PbZn5Te6 (P3m1)

PbZn5Te6 was built from PbCd5S6 (P3m1; itself made from CdS by substitution) by replacing Cd by Zn, then replacing S by Te.

Structure relaxed by r2SCAN in the program VASP. Also run on that structure: the hybrid HSE06@PBE (GPAW). Relaxed separately: PBEsol (GPAW).

Computing times, on virtual CPUs of a shared Intel Xeon server
Method | k-points | One run
r2SCAN (VASP) | 7×7×1 | not given
r2SCAN (GPAW) | 7×7×1 | 10 min on 4 CPUs
PBEsol (GPAW) | 7×7×1 | 3.1 min on 2 CPUs
r2SCAN+D3(BJ) (VASP) | 7×7×1 | not given
HSE06@PBE (GPAW) | 4×4×1 | 2.5 min on 4 CPUs
One run is the wall time to compute the 12-atom cell from scratch, at fixed geometry with those k-points, plus any analysis of its bands, orbitals and charges, which differs between methods.

A machine-learned potential finds that this structure, once disturbed, distorts and gains at least 30 meV per atom. Spin-orbit coupling is left out of the properties listed below, though the crystal holds Pb and Te.

The crystal is trigonal (P3m1). Its primitive cell in POSCAR format:
PbZn5Te6
1.0
4.3514 0 0
-2.1757 3.7684 0
0 0 22.719
Te Zn Pb
6 5 1
Direct
0 0 0.1303
0.3333 0.6667 0.2852
0.6667 0.3333 0.4402
0 0 0.5944
0.3333 0.6667 0.819
0.6667 0.3333 0.9754
0 0 0.0122
0.3333 0.6667 0.1672
0.6667 0.3333 0.3222
0 0 0.4762
0.6667 0.3333 0.8576
0.3333 0.6667 0.67

Zn has 4 Te at 2.64 to 2.68 Å.

Property | r2SCAN | HSE06@PBE | PBEsol
Band gap (eV) | 0.74 | 1.16 | 0.46
Formation energy (eV/atom) | −0.495 | n/a | −0.329
Volume per atom (Å³) | 31.05 | n/a | 30.13
Harmonic-mean electron mass (m_e) | 0.676 | n/a | 0.602
Harmonic-mean hole mass (m_e) | 0.35 | n/a | 0.32

In r2SCAN the gap is indirect; the valence edge is mainly Te p.

At 0 K, the machine-learned potential SevenNet-0 finds no imaginary vibration in a supercell of 48 atoms.